Relaxed structures: MgSnSTe

In MgSnSTe, one S atom in 13 was replaced by As or Se. All runs used one cell of 52 atoms, in which the atoms and the lattice relaxed.

MgSnSTe (R3m), relaxed in LDA:
{"group": "R3m", "cell": {"a": 4.059, "c": 20.211}, "sites": [["Mg", "3a", 0, 0, 0.9812], ["S", "3a", 0, 0, 0.7037], ["Sn", "3a", 0, 0, 0.4605], ["Te", "3a", 0, 0, 0.2214]]}

As substituting for S in MgSnSTe (R3m), 1 in 13, relaxed in LDA:
{"group": "R3", "cell": {"a": 14.615, "c": 20.264}, "sites": [["As", "3a", 0, 0, 0.7927], ["Mg", "3a", 0, 0, 0.5158], ["Mg", "9b", 0.0272, 0.5909, 0.1833], ["Mg", "9b", 0.0536, 0.189, 0.8499], ["Mg", "9b", 0.1043, 0.3595, 0.1829], ["Mg", "9b", 0.1783, 0.1298, 0.1829], ["S", "9b", 0.0245, 0.5907, 0.4608], ["S", "9b", 0.0491, 0.1796, 0.1274], ["S", "9b", 0.1013, 0.3559, 0.4614], ["S", "9b", 0.1787, 0.1281, 0.4596], ["Sn", "3a", 0, 0, 0.0361], ["Sn", "9b", 0.0261, 0.5911, 0.7021], ["Sn", "9b", 0.0539, 0.1805, 0.3699], ["Sn", "9b", 0.1035, 0.3595, 0.7024], ["Sn", "9b", 0.172, 0.1233, 0.7064], ["Te", "3a", 0, 0, 0.2765], ["Te", "9b", 0.0272, 0.5914, 0.9417], ["Te", "9b", 0.0513, 0.1796, 0.6092], ["Te", "9b", 0.1025, 0.3597, 0.9436], ["Te", "9b", 0.1782, 0.127, 0.9428]]}

As substituting for S in MgSnSTe (R3m), 1 in 13, relaxed in r2SCAN:
{"group": "R3", "cell": {"a": 14.837, "c": 21.422}, "sites": [["As", "3a", 0, 0, 0.8744], ["Mg", "3a", 0, 0, 0.5934], ["Mg", "9b", 0.029, 0.5912, 0.2623], ["Mg", "9b", 0.0544, 0.1902, 0.9288], ["Mg", "9b", 0.1055, 0.3585, 0.2601], ["Mg", "9b", 0.179, 0.1335, 0.2617], ["S", "9b", 0.0258, 0.5921, 0.551], ["S", "9b", 0.0459, 0.1763, 0.2176], ["S", "9b", 0.0997, 0.3554, 0.5533], ["S", "9b", 0.1783, 0.1276, 0.5489], ["Sn", "3a", 0, 0, 0.1177], ["Sn", "9b", 0.0244, 0.5912, 0.7792], ["Sn", "9b", 0.0549, 0.1823, 0.4487], ["Sn", "9b", 0.1041, 0.3588, 0.7819], ["Sn", "9b", 0.1701, 0.1222, 0.7891], ["Te", "3a", 0, 0, 0.3666], ["Te", "9b", 0.0306, 0.5932, 0.0258], ["Te", "9b", 0.0516, 0.1784, 0.698], ["Te", "9b", 0.1006, 0.3576, 0.0314], ["Te", "9b", 0.1773, 0.1262, 0.03]]}

Se substituting for S in MgSnSTe (R3m), 1 in 13, relaxed in LDA:
{"group": "R3", "cell": {"a": 14.659, "c": 20.234}, "sites": [["Mg", "3a", 0, 0, 0.6004], ["Mg", "9b", 0.0256, 0.5899, 0.2667], ["Mg", "9b", 0.0535, 0.1879, 0.9351], ["Mg", "9b", 0.1033, 0.3589, 0.2667], ["Mg", "9b", 0.1784, 0.1276, 0.2664], ["S", "9b", 0.0238, 0.5889, 0.544], ["S", "9b", 0.051, 0.1795, 0.2103], ["S", "9b", 0.1009, 0.3565, 0.5445], ["S", "9b", 0.179, 0.1281, 0.5443], ["Se", "3a", 0, 0, 0.877], ["Sn", "3a", 0, 0, 0.12], ["Sn", "9b", 0.0262, 0.59, 0.7872], ["Sn", "9b", 0.0525, 0.179, 0.4546], ["Sn", "9b", 0.103, 0.3591, 0.7873], ["Sn", "9b", 0.181, 0.1292, 0.7864], ["Te", "3a", 0, 0, 0.3596], ["Te", "9b", 0.0274, 0.5911, 0.0256], ["Te", "9b", 0.0514, 0.1791, 0.6936], ["Te", "9b", 0.1026, 0.3605, 0.0272], ["Te", "9b", 0.1796, 0.1283, 0.0264]]}
